BaCu2GeS3Se (P1)

The starting structure is a calculated one from the Open Quantum Materials Database.

How was it computed?
r2SCAN: meta-GGA DFT (our DFT code), gave the structure
HSE06: hybrid DFT (VASP), at the r2SCAN geometry
PBEsol: plane-wave DFT (our DFT code), relaxed for itself

Computing times, on virtual CPUs of a shared AMD EPYC server
Method | k-points | One run
r2SCAN (our DFT code) | 4×5×5 | 1.8 min on 1 CPU
PBEsol (our DFT code) | 4×5×5 | 68 s on 1 CPU
r2SCAN+D3(BJ) (our DFT code) | 4×5×5 | 51 s on 1 CPU
rMGGAC (VASP) | 4×5×5 | not given
r2SCAN0 (VASP) | 3×3×3 | not given
HSE06 (VASP) | 3×3×3 | not given
One run is the wall time to compute the 8-atom cell from scratch, at fixed geometry with those k-points, plus any analysis of its bands, orbitals and charges, which differs between methods.

The formation energy's elemental references include the S8 molecule.

Where are the atoms?
The crystal is triclinic, P1 (No. 1), with a = 6.173 Å, b = 6.264 Å, c = 6.290 Å, α = 109.4°, β = 100.4°, γ = 118.4°. Its sites are S (0.395, 0.905, 0.774), (0.889, 0.016, 0.489), (0.118, 0.586, 0.125); Cu (0.123, 0.484, 0.726), (0.938, 0.640, 0.426); Ge (0.493, 0.955, 0.458); Se (0.554, 0.365, 0.485); Ba (0.973, 0.985, 0.999).

What does the calculation predict?
Property | Method and value
Band gap (eV) | r2SCAN gives 1.04, HSE06 gives 1.89, PBEsol gives 0.80
Formation energy (eV/atom) | r2SCAN gives −0.909, PBEsol gives −0.787
Volume per atom (Å³) | r2SCAN gives 23.03, PBEsol gives 22.20
Bulk modulus (GPa) | PBEsol gives 47
Harmonic-mean electron mass (m_e) | r2SCAN gives 0.467, PBEsol gives 0.428

In r2SCAN the gap is direct; the valence edge is mainly Cu d and S p. r2SCAN0 typically makes a semiconductor's gap 0.7 eV too wide. The hybrid r2SCAN0 in the program VASP disagrees on the band gap, giving 2.80 eV. The machine-learned potential PET-OMat-S has no result, as it relaxes the crystal to another structure.

What is known of its stability?
At 0 K, r2SCAN finds no imaginary vibration at the zone centre, though r2SCAN+D3(BJ) in our DFT code finds a vibration that is very soft or unstable.